Crystal record: TbFe4B (P6/mmm)

The starting structure is that of TbNi4B (P6/mmm), with Ni replaced by Fe.

VASP relaxed the atoms and the lattice in PBE, with PBE PAW potentials (B, Fe_pv, Tb_3), a 520 eV cutoff, Gaussian smearing of 0.1 eV and 6×6×4 k-points along the computed cell's own vectors. The spins are collinear and spin–orbit coupling is left out, so no moment has an orbital part. An atom's moment is the part within a sphere round it, so the atoms' moments needn't add up to the cell's. In a test, such moments on V to Ni lay typically 0.2 to 0.4 μB from measured ordered moments. In a test, a search of spin orders like the one below ended with antiparallel spins for three in four known antiferromagnets, and with parallel ones for seven in eight ferromagnets.

Computing times, on virtual CPUs of a shared Intel Xeon server
Method | k-points | Work | Runs | Total CPU time
PBE (VASP) | 6×6×4 | 1 cell of 12 atoms, relaxed | 7 | 7.4 h
A total includes any relaxation, mostly from another method's geometry, and further runs for band edges, spin states, other properties or references, whose cells and meshes can differ.

The 4f electrons of Tb are frozen in the core, as in Tb³⁺, so no computed moment includes theirs. By Hund's rules the free ion has 9 μB, from spin and orbit together, and a crystal's field can lower that. The PBE formation energy is against the pure elements, each relaxed by the same method, and has no fitted corrections. In a test on known compounds, such values lay typically 0.05 eV per atom from measured enthalpies, and over 0.18 in one case of ten. It doesn't show whether the crystal is stable against other compounds.

The crystal is hexagonal (P6/mmm). Its 12-atom cell in fractional coordinates:
a, b, c = 5.065, 5.065, 7.035 Å; α, β, γ = 90°, 90°, 120°
B 0.6667 0.3333 0.5
B 0.3333 0.6667 0.5
Fe 0.3333 0.6667 0
Fe 0.6667 0.3333 0
Fe 0.5 0 0.2866
Fe 0.5 0.5 0.2866
Fe 0 0.5 0.2866
Fe 0.5 0 0.7134
Fe 0.5 0.5 0.7134
Fe 0 0.5 0.7134
Tb 0 0 0.5
Tb 0 0 0

Spin moments in μB, without the 4f electrons of Tb, in the same order of atoms:
PBE: −0.13 −0.13 2.50 2.50 1.94 1.94 1.94 1.94 1.94 1.94 −0.34 −0.36

Property | Method and value
Net spin moment of the 12-atom cell, without the 4f electrons of Tb | PBE gives 15.31 μB
Formation energy | PBE gives −0.227 eV/atom
Volume | PBE gives 13.02 Å³ per atom

In PBE the state given has antiparallel spins that don't cancel, and no gap or one of under 0.1 eV. Its spins started with sizes of 3 μB on Fe. The crystal was first relaxed from a start with parallel spins, and two other patterns of signs were then tried at that geometry. The first state is the one given. The nearest other had antiparallel spins that cancel, and lay 24 meV per atom of Fe above it. An order that wasn't tried may lie lower. The relaxation kept the symmetry of the atoms and their starting spins. Any distortions of under 0.02 Å were then averaged out.